Monoclinic AgPdZr2Cl11 from first principles

This crystal was derived from AgPdZr2F11 (C2/m) by replacing F by Cl.

How was it computed?
Our DFT code relaxed the cell in PBEsol, with our DFT code's soft PAW datasets, plane waves to 420 eV, Gaussian smearing of 0.1 eV. A copy was also relaxed with the hybrid HSE06 (our DFT code) and the machine-learned potential PET-MAD-S 1.6.

Computing times, on virtual CPUs of a shared AMD EPYC server
Method | k-points | One run
PBEsol (our DFT code) | 4×4×3 | 68 s on 1 CPU
r2SCAN (our DFT code) | 4×4×3 | 67 s on 1 CPU
TM (VASP) | 4×4×3 | not given
M05 (VASP) | 2×2×2 | not given
HSE06 (our DFT code) | 4×4×3 | 2.5 min on 4 CPUs
PET-MAD-S 1.6 | n/a | under 1 s on 1 CPU
One run is the wall time to compute the 15-atom cell from scratch, at fixed geometry with those k-points, plus any analysis of its bands, orbitals and charges, which differs between methods.

A machine-learned potential finds that this structure, once disturbed, distorts and gains at least 62 meV per atom.

Where are the atoms?
The crystal is monoclinic (C2/m). Its primitive cell in extended XYZ format, in Å:
15
Lattice="5.7353 -4.0291 0.1684 5.7353 4.0291 0.1684 -3.8798 0 8.3557" pbc="T T T"
Cl 3.795 0 4.346
Cl 5.735 -1.482 0.168
Cl 5.735 1.482 0.168
Cl 0.649 0 5.682
Cl 6.942 0 3.01
Cl 2.626 0 0.986
Cl 4.965 0 7.707
Cl 4.521 -2.552 2.678
Cl 3.069 2.552 6.015
Cl 3.069 -2.552 6.015
Cl 4.521 2.552 2.678
Zr 2.821 0 6.594
Zr 4.77 0 2.098
Pd -1.94 0 4.178
Ag 0 0 0

What does the calculation predict?
Method | Band gap (eV) | Formation energy (eV/atom) | Volume per atom (Å³) | Harmonic-mean electron mass (m_e)
PBEsol | 0.33 | −1.297 | 26.10 | 0.883
HSE06 | 2.04 | −1.406 | 28.23 | 0.861
PET-MAD-S 1.6 | n/a | −1.493 | 27.32 | n/a

In PBEsol the gap is indirect; the valence edge is mainly Pd d and Cl p; the conduction edge is mainly Pd d and Cl p. M05 typically makes a semiconductor's gap 0.8 eV too wide. The hybrid M05 in the program VASP disagrees on the band gap, giving 2.65 eV.

What is known of its stability?
At 0 K, PBEsol finds it unstable, with imaginary vibration at the zone centre (down to 55i cm⁻¹).